Relaxed structures: Sc2BiS

In Sc2BiS, every Bi atom was replaced by As, Mo, In or Sb. Each began in the structure of Sc2BiS, and the atoms and the lattice relaxed within its symmetry.

Sc2BiS (R-3m), relaxed in optB88-vdW (SIESTA):
{"group": "R-3m", "cell": {"a": 3.907, "c": 20.14}, "sites": [["Bi", "3a", 0, 0, 0], ["S", "3b", 0, 0, 0.5], ["Sc", "6c", 0, 0, 0.2356]]}

Sc2InS (R-3m), relaxed in PBEsol (our DFT code):
{"group": "R-3m", "cell": {"a": 3.525, "c": 22.544}, "sites": [["In", "3a", 0, 0, 0], ["S", "3b", 0, 0, 0.5], ["Sc", "6c", 0, 0, 0.2318]]}

Sc2InS (R-3m), relaxed in HSE06 (our DFT code):
{"group": "R-3m", "cell": {"a": 3.565, "c": 22.634}, "sites": [["In", "3a", 0, 0, 0], ["S", "3b", 0, 0, 0.5], ["Sc", "6c", 0, 0, 0.2321]]}

Sc2SbS (R-3m), relaxed in optB88-vdW (SIESTA):
{"group": "R-3m", "cell": {"a": 3.896, "c": 19.62}, "sites": [["S", "3b", 0, 0, 0.5], ["Sb", "3a", 0, 0, 0], ["Sc", "6c", 0, 0, 0.2396]]}
